Relaxed structures: LaYCu2O4

In LaYCu2O4, every Y atom was replaced by Sc, Gd or Lu. Each began in the structure of LaYCu2O4, and the atoms and the lattice relaxed within its symmetry.

LaScCu2O4 (C2/m), held on the lattice of LaYCu2O4, relaxed in PBE (VASP):
{"group": "C2/m", "cell": {"a": 11.611, "b": 3.7, "c": 6.432, "beta": 100.42}, "sites": [["Cu", "4i", 0.2495, 0, 0.2919], ["La", "2b", 0, 0.5, 0], ["O", "4i", 0.0862, 0, 0.2288], ["O", "4i", 0.0892, 0.5, 0.6696], ["Sc", "2c", 0, 0, 0.5]]}
